Relaxed structures: Co7Ni2Cu

The amount of Mn in Co7Ni2Cu was varied, by putting it in place of one Co atom (site 5 of 7) in cells of 40 and 10 atoms. In each cell the atoms and the lattice relaxed.

Co7Ni2Cu (P3m1), spin-polarized, relaxed in LDA (VASP):
{"group": "P3m1", "cell": {"a": 2.429, "c": 19.759}, "sites": [["Co", "1b", "1/3", "2/3", 0.2518], ["Co", "1b", "1/3", "2/3", 0.6481], ["Co", "1b", "1/3", "2/3", 0.8491], ["Co", "1c", "2/3", "1/3", 0.1546], ["Co", "1c", "2/3", "1/3", 0.3505], ["Co", "1c", "2/3", "1/3", 0.5509], ["Co", "1c", "2/3", "1/3", 0.9455], ["Cu", "1b", "1/3", "2/3", 0.0502], ["Ni", "1b", "1/3", "2/3", 0.4506], ["Ni", "1c", "2/3", "1/3", 0.7487]]}

Co7Ni2Cu (P3m1), spin-polarized, relaxed in HSE12 (our DFT code):
{"group": "P3m1", "cell": {"a": 2.59, "c": 20.945}, "sites": [["Co", "1b", "1/3", "2/3", 0.2569], ["Co", "1b", "1/3", "2/3", 0.6472], ["Co", "1b", "1/3", "2/3", 0.8435], ["Co", "1c", "2/3", "1/3", 0.1548], ["Co", "1c", "2/3", "1/3", 0.3556], ["Co", "1c", "2/3", "1/3", 0.5519], ["Co", "1c", "2/3", "1/3", 0.9427], ["Cu", "1b", "1/3", "2/3", 0.0484], ["Ni", "1b", "1/3", "2/3", 0.4535], ["Ni", "1c", "2/3", "1/3", 0.7455]]}

Co7Ni2Cu (P3m1), spin-polarized, relaxed in HSE06 (our DFT code):
{"group": "P3m1", "cell": {"a": 2.592, "c": 20.503}, "sites": [["Co", "1b", "1/3", "2/3", 0.2555], ["Co", "1b", "1/3", "2/3", 0.6482], ["Co", "1b", "1/3", "2/3", 0.8469], ["Co", "1c", "2/3", "1/3", 0.1533], ["Co", "1c", "2/3", "1/3", 0.3543], ["Co", "1c", "2/3", "1/3", 0.5522], ["Co", "1c", "2/3", "1/3", 0.9419], ["Cu", "1b", "1/3", "2/3", 0.0474], ["Ni", "1b", "1/3", "2/3", 0.4529], ["Ni", "1c", "2/3", "1/3", 0.7472]]}

Mn substituting for Co (site 5 of 7) in Co7Ni2Cu (P3m1), 3.57% Mn, spin-polarized, relaxed in PBEsol (our DFT code):
{"group": "P3m1", "cell": {"a": 4.918, "c": 20.06}, "sites": [["Co", "1a", 0, 0, 0.2519], ["Co", "1a", 0, 0, 0.8494], ["Co", "1c", "2/3", "1/3", 0.1544], ["Co", "1c", "2/3", "1/3", 0.3508], ["Co", "1c", "2/3", "1/3", 0.5517], ["Co", "1c", "2/3", "1/3", 0.9457], ["Co", "3d", 0.0004, 0.5002, 0.6484], ["Co", "3d", 0.1666, 0.3332, 0.1543], ["Co", "3d", 0.1667, 0.3334, 0.3505], ["Co", "3d", 0.1667, 0.3335, 0.9458], ["Co", "3d", 0.1673, 0.3347, 0.5495], ["Co", "3d", 0.5, 0.0001, 0.2516], ["Co", "3d", 0.5004, 0.0009, 0.8496], ["Cu", "1a", 0, 0, 0.0501], ["Cu", "3d", 0.5, 0, 0.0502], ["Mn", "1a", 0, 0, 0.6495], ["Ni", "1a", 0, 0, 0.4502], ["Ni", "1c", "2/3", "1/3", 0.7484], ["Ni", "3d", 0.1677, 0.3355, 0.7495], ["Ni", "3d", 0.5003, 0.0005, 0.4499]]}

Mn substituting for Co (site 5 of 7) in Co7Ni2Cu (P3m1), 14.3% Mn, spin-polarized, relaxed in PBEsol (our DFT code):
10
Lattice="2.457 0 0 -1.2285 2.1278 0 0 0 19.9731" pbc="T T T"
Cu 0 1.419 0.997
Co 1.229 0.709 3.088
Co 0 1.419 5.041
Co 1.229 0.709 7.024
Ni 0 1.419 9.018
Co 1.229 0.709 11.034
Mn 0 1.419 12.927
Ni 1.229 0.709 14.916
Co 0 1.419 16.946
Co 1.229 0.709 18.875

Mn substituting for Co (site 5 of 7) in Co7Ni2Cu (P3m1), 14.3% Mn, spin-polarized, relaxed in LDA (VASP):
10
Lattice="2.4279 0 0 -1.2139 2.1026 0 0 0 19.7026" pbc="T T T"
Cu 0 1.402 0.986
Co 1.214 0.701 3.05
Co 0 1.402 4.973
Co 1.214 0.701 6.92
Ni 0 1.402 8.893
Co 1.214 0.701 10.891
Mn 0 1.402 12.743
Ni 1.214 0.701 14.717
Co 0 1.402 16.718
Co 1.214 0.701 18.621
